Relaxed structures: Be4TeO7

In Be4TeO7, one Be atom in 16 was replaced by B, Ga or Sb. All runs used one cell of 48 atoms, in which the atoms and the lattice relaxed.

B substituting for Be in Be4TeO7 (F-43m), 1 in 16, relaxed in PBE (VASP):
{"group": "R3m", "cell": {"a": 10.857, "c": 13.286}, "sites": [["B", "3a", 0, 0, 0.6247], ["Be", "9b", 0.0011, 0.5006, 0.6268], ["Be", "9b", 0.0836, 0.1673, 0.79], ["Be", "9b", 0.1664, 0.0832, 0.4573], ["Be", "18c", 0.0025, 0.2507, 0.1247], ["O", "3a", 0, 0, 0.7394], ["O", "9b", 0.0813, 0.1626, 0.4189], ["O", "9b", 0.0845, 0.1691, 0.9137], ["O", "9b", 0.1491, 0.0746, 0.5838], ["O", "9b", 0.1674, 0.3349, 0.0845], ["O", "9b", 0.17, 0.085, 0.0851], ["O", "18c", 0.0046, 0.2524, 0.7522], ["O", "18c", 0.0833, 0.4134, 0.9149], ["Te", "3a", 0, 0, 0], ["Te", "9b", 0.0008, 0.5004, 0.0017]]}

Ga substituting for Be in Be4TeO7 (F-43m), 1 in 16, spin-polarized, relaxed in PBE (VASP):
{"group": "R3m", "cell": {"a": 10.959, "c": 13.449}, "sites": [["Be", "9b", 0.0006, 0.5003, 0.6265], ["Be", "9b", 0.0843, 0.1686, 0.7966], ["Be", "9b", 0.1729, 0.0865, 0.4532], ["Be", "18c", 0.0018, 0.2499, 0.1241], ["Ga", "3a", 0, 0, 0.6256], ["O", "3a", 0, 0, 0.762], ["O", "9b", 0.0014, 0.5007, 0.7486], ["O", "9b", 0.0797, 0.1594, 0.4198], ["O", "9b", 0.0855, 0.171, 0.9168], ["O", "9b", 0.1703, 0.0852, 0.0853], ["O", "9b", 0.1777, 0.0889, 0.5755], ["O", "18c", 0.0035, 0.2514, 0.7512], ["O", "18c", 0.0876, 0.4161, 0.9149], ["Te", "3a", 0, 0, 0.0014], ["Te", "9b", 0.0075, 0.5037, 0.0012]]}

Sb substituting for Be in Be4TeO7 (F-43m), 1 in 16, relaxed in PBE (VASP):
{"group": "R3m", "cell": {"a": 11.029, "c": 13.676}, "sites": [["Be", "9b", 0.0841, 0.1682, 0.8037], ["Be", "9b", 0.1669, 0.3338, 0.9602], ["Be", "9b", 0.1753, 0.0877, 0.4482], ["Be", "18c", 0.0014, 0.2496, 0.1233], ["O", "3a", 0, 0, 0.787], ["O", "9b", 0.0027, 0.5014, 0.7465], ["O", "9b", 0.0789, 0.1577, 0.4178], ["O", "9b", 0.0869, 0.1738, 0.9213], ["O", "9b", 0.1698, 0.0849, 0.0859], ["O", "9b", 0.1914, 0.0957, 0.567], ["O", "18c", 0.0029, 0.2504, 0.7507], ["O", "18c", 0.09, 0.4172, 0.9144], ["Sb", "3a", 0, 0, 0.6301], ["Te", "3a", 0, 0, 0.0026], ["Te", "9b", 0.0109, 0.5055, 0.9996]]}
